Relaxed structures: WMoSe2Te2

Hydrostatic pressure was applied to WMoSe2Te2. The atoms and the lattice relaxed at each pressure.

WMoSe2Te2 (P3m1), at 0.5 GPa, relaxed in PBE+D3(BJ) (VASP):
{"group": "P3m1", "cell": {"a": 3.38, "c": 13.129}, "sites": [["Mo", "1a", 0, 0, 0.2569], ["Se", "1a", 0, 0, 0.8806], ["Se", "1c", "2/3", "1/3", 0.3803], ["Te", "1a", 0, 0, 0.6122], ["Te", "1c", "2/3", "1/3", 0.1138], ["W", "1c", "2/3", "1/3", 0.7561]]}

WMoSe2Te2 (P3m1), at 1 GPa, relaxed in PBE+D3(BJ) (VASP):
{"group": "P3m1", "cell": {"a": 3.373, "c": 13.064}, "sites": [["Mo", "1a", 0, 0, 0.257], ["Se", "1a", 0, 0, 0.8813], ["Se", "1c", "2/3", "1/3", 0.381], ["Te", "1a", 0, 0, 0.6114], ["Te", "1c", "2/3", "1/3", 0.1131], ["W", "1c", "2/3", "1/3", 0.7562]]}
